Computed properties of GaInNBi (R3m)

GaInNBi was built from GaAlNSb (R3m; itself made from GaSb by substitution) by replacing Al by In, then replacing Sb by Bi.

Method
rVV10: plane-wave DFT (our DFT code), gave the structure

Computing times, on virtual CPUs of a shared Intel Xeon (Granite Rapids) server
Method | k-points | One run
rVV10 (our DFT code) | 12×12×12 | 3.7 min on 1 CPU
LAK (VASP) | 12×12×12 | not given
One run is the wall time to compute the 4-atom cell from scratch, at fixed geometry with those k-points, plus any analysis of its bands, orbitals and charges, which differs between methods.

A machine-learned potential finds that this structure, once disturbed, distorts and gains at least 20 meV per atom. The density of states is a broadened average over interpolated bands, and can be 20% or more from the value at the Fermi level itself. The Fermi velocity is from interpolated bands, which at times puts it 10 to 20% too low. The geometry comes from the rVV10 functional, which tends to make lattice constants too large, by up to about 3%.

Properties
Formation energy (eV/atom): rVV10 gives −0.051
Volume per atom (Å³): rVV10 gives 22.14
Density of states at E_F (states/eV per atom): rVV10 gives 0.23
Mean Fermi velocity (10⁵ m/s): rVV10 gives 9.3

It has no band gap in rVV10.

Structure
The crystal is trigonal (R3m). Its primitive cell in POSCAR format:
GaInNBi
1.0
1.6514 2.8602 0
-1.6514 2.8602 0
0 -1.9068 9.3745
N In Ga Bi
1 1 1 1
Direct
0.1303 0.1303 0.3908
0.0478 0.0478 0.1435
0.4846 0.4846 0.4538
0.5873 0.5873 0.7619